Tetragonal Hg5S4Se from first principles

Hg5S4Se was built from Cd5S4Se (I-4m2; itself made from CdS by substitution) by replacing Cd by Hg.

Quantum ESPRESSO relaxed the cell in PBEsol, with GBRV 1.5 ultrasoft PBEsol pseudopotentials, cutoffs of 45 Ry for the orbitals and 360 Ry for the density, and Gaussian smearing of 0.02 eV. A copy was also relaxed with the machine-learned potential PET-MAD-S 1.6.

Computing times, on virtual CPUs of a shared server
Method | k-points | One run
PBEsol (Quantum ESPRESSO) | 6×6×6 | 2.9 min on 6 CPUs
SCAN (VASP) | 6×6×6 | not given
PET-MAD-S 1.6 | n/a | under 1 s on 1 CPU
One run is the wall time to compute the 10-atom cell from scratch, at fixed geometry with those k-points, plus any analysis of its bands, orbitals and charges, which differs between methods.

The formation energy's elemental references include the S8 molecule.

{"space_group": "I-4m2 (No. 119)", "abc_angstrom": [4.202, 4.202, 29.594], "angles": [90, 90, 90], "sites": [["S", "4f", 0.5, 0, 0.1469], ["S", "4f", 0, 0.5, 0.0489], ["Se", "2c", 0, 0.5, 0.25], ["Hg", "4e", 0, 0, 0.0978], ["Hg", "4e", 0, 0, 0.3042], ["Hg", "2b", 0, 0, 0.5]]}

Property | PBEsol | PET-MAD-S 1.6
Formation energy (eV/atom) | −0.179 | −0.230
Volume per atom (Å³) | 26.13 | 26.84
Bulk modulus (GPa) | n/a | 52

It has no band gap in PBEsol.

At 0 K, PET-MAD-S 1.6 finds no imaginary vibration in a supercell of 40 atoms.